Relaxed structures from a DFT study of SnO2 (P42/mnm) with Nb on 2.08% of the Sn sites (5.7×10²⁰ cm⁻³); periodic array of neutral dopants, at the undoped r2SCAN lattice

They can include metastable forms, forms that only their symmetry keeps from distorting, and reference structures, such as a clean host or a free molecule. Many lattices were held, and may come from another functional.

A doped cell (1 Nb, 96 O and 47 Sn atoms), relaxed in r2SCAN on the undoped crystal's lattice:
144
Lattice="-9.5187 9.5187 0 -9.5187 -9.5187 0 9.5187 0 9.6027" pbc="T T T"
O -8.101 -8.101 0
O -10.974 -6.215 0
O -6.223 -6.223 0
Sn -9.52 -4.753 0
Sn -4.759 -4.759 0
O -12.824 -3.306 0
O -8.06 -3.309 0
O -3.296 -3.296 0
O -15.734 -1.455 0
O -10.974 -1.456 0
O -6.21 -1.458 0
O -1.418 -1.418 0
Sn -14.272 -0.001 0
Sn -9.519 0 0
Sn -4.765 0.001 0
Nb 0 0 0
O -12.827 1.458 0
O -8.063 1.456 0
O -3.303 1.455 0
O -10.977 3.309 0
O -6.213 3.306 0
Sn -9.517 4.753 0
Sn -4.759 4.759 0
O -8.064 6.215 0
O -0.907 0.907 1.53
O -8.612 8.612 1.53
Sn -7.131 -7.131 1.604
O -8.599 -5.7 1.594
O -10.444 -3.838 1.602
O -5.682 -3.836 1.599
Sn -11.899 -2.38 1.6
Sn -7.139 -2.38 1.6
Sn -2.387 -2.387 1.604
O -13.357 -0.925 1.602
O -8.593 -0.926 1.599
O -3.819 -0.92 1.594
O -15.219 0.92 1.594
O -10.445 0.926 1.599
O -5.68 0.925 1.602
Sn -11.898 2.38 1.6
Sn -7.139 2.38 1.6
Sn -2.392 2.392 1.597
O -13.355 3.836 1.599
O -8.594 3.838 1.602
O -3.837 3.837 1.602
O -10.438 5.7 1.594
O -5.681 5.681 1.602
Sn -7.127 7.127 1.597
O -6.217 -6.217 3.205
Sn -9.517 -4.761 3.2
Sn -4.759 -4.759 3.202
O -8.062 -3.308 3.201
O -3.302 -3.302 3.205
O -10.972 -1.454 3.201
O -6.21 -1.457 3.201
O -1.445 -1.445 3.185
Sn -14.279 0.002 3.2
Sn -9.519 0 3.195
Sn -4.758 -0.002 3.2
Sn 0 0 3.215
O -3.286 1.442 3.192
O 1.445 1.445 3.185
O -12.827 1.457 3.201
O -8.065 1.454 3.201
O -10.976 3.308 3.201
O -6.214 3.305 3.201
O -1.442 3.286 3.192
Sn -9.521 4.761 3.2
Sn -4.759 4.759 3.204
O -8.077 6.232 3.192
O -3.305 6.214 3.201
O -6.232 8.077 3.192
Sn -2.38 -7.138 4.801
O -3.833 -5.686 4.803
O -5.686 -3.833 4.803
O -0.925 -3.833 4.801
Sn -11.896 -2.377 4.798
Sn -7.138 -2.38 4.801
Sn -2.377 -2.377 4.805
Sn 2.38 -2.38 4.802
O -8.593 -0.926 4.802
O -3.833 -0.925 4.801
O 0.926 -0.926 4.8
O -10.444 0.926 4.802
O -5.685 0.925 4.801
O -0.926 0.926 4.8
O 3.833 0.925 4.801
Sn -7.141 2.377 4.798
Sn -2.38 2.38 4.802
Sn 2.377 2.377 4.805
O -8.594 3.833 4.801
O -3.833 3.833 4.8
O 0.925 3.833 4.801
O -5.686 5.686 4.8
O -0.925 5.685 4.801
O -3.833 8.594 4.801
O -3.286 -8.077 6.411
O -6.214 -6.214 6.402
O -1.442 -6.232 6.411
Sn -4.759 -4.759 6.399
Sn 0.002 -4.761 6.403
O -8.077 -3.286 6.411
O -3.305 -3.305 6.402
O 1.457 -3.308 6.402
O -1.453 -1.454 6.401
O 3.308 -1.457 6.402
O -10.963 -1.445 6.417
O -6.232 -1.442 6.411
Sn -9.519 0 6.388
Sn -4.761 0.002 6.403
Sn 0 0 6.408
Sn 4.761 -0.002 6.403
O -8.074 1.445 6.417
O -3.308 1.457 6.402
O 1.454 1.453 6.401
O -6.217 3.302 6.398
O -1.457 3.308 6.402
Sn -4.759 4.759 6.4
Sn -0.002 4.761 6.403
O -3.302 6.217 6.398
Sn -2.392 -7.127 8.006
O -3.837 -5.681 8.001
O 0.92 -5.7 8.009
O -5.681 -3.837 8.001
O -0.925 -3.838 8
O 3.836 -3.836 8.004
Sn -7.127 -2.392 8.006
Sn -2.38 -2.38 8.002
Sn 2.38 -2.38 8.002
O -3.838 -0.925 8
O 0.926 -0.926 8.003
O 5.7 -0.92 8.009
O -5.7 0.92 8.009
O -0.926 0.926 8.003
O 3.838 0.925 8
Sn -7.131 2.387 7.998
Sn -2.38 2.38 8.002
Sn 2.38 2.38 8.002
O -3.836 3.836 8.004
O 0.925 3.838 8
O -0.92 5.7 8.009
Sn -2.387 7.131 7.998
O -0.907 -8.612 8.073
O -8.612 -0.907 8.073
